Computed properties of Hf2Zr2VN5 (R-3m)

The starting structure is that of ZrN (Fm-3m), with 2/5 of the Zr replaced by Hf and 1/5 of the Zr replaced by V in one ordered arrangement.

How was it computed?
The geometry is from PBEsol (Quantum ESPRESSO, 45 Ry cutoff) under symmetry constraints. Values from the machine-learned potential PET-OMat-S follow a separate relaxation.

Computing times, on virtual CPUs of a shared server
Method | k-points | One run
PBEsol (Quantum ESPRESSO) | 10×10×10 | 5 min on 8 CPUs
rSCAN (VASP) | 10×10×10 | not given
PET-OMat-S | n/a | under 1 s on 1 CPU
One run is the wall time to compute the 10-atom cell from scratch, at fixed geometry with those k-points, plus any analysis of its bands, orbitals and charges, which differs between methods.

The density of states is a broadened average over interpolated bands, and can be 20% or more from the value at the Fermi level itself.

What does the calculation predict?
Method | Formation energy (eV/atom) | Volume per atom (Å³) | Bulk modulus (GPa) | Density of states at E_F (states/eV per atom)
PBEsol | −1.785 | 10.98 | n/a | 0.40
PET-OMat-S | −1.648 | 11.36 | 238 | n/a

It has no band gap in PBEsol, and the states at the Fermi level are mainly V d and Zr d.

What is known of its stability?
At 0 K, PET-OMat-S finds no imaginary vibration in a supercell of 40 atoms.

Where are the atoms?
{"space_group": "R-3m (No. 166, hexagonal axes)", "abc_angstrom": [3.157, 3.157, 38.158], "angles": [90, 90, 120], "sites": [["N", "6c", 0, 0, 0.3037], ["N", "6c", 0, 0, 0.0956], ["N", "3b", 0, 0, 0.5], ["V", "3a", 0, 0, 0], ["Zr", "6c", 0, 0, 0.2011], ["Hf", "6c", 0, 0, 0.3951]]}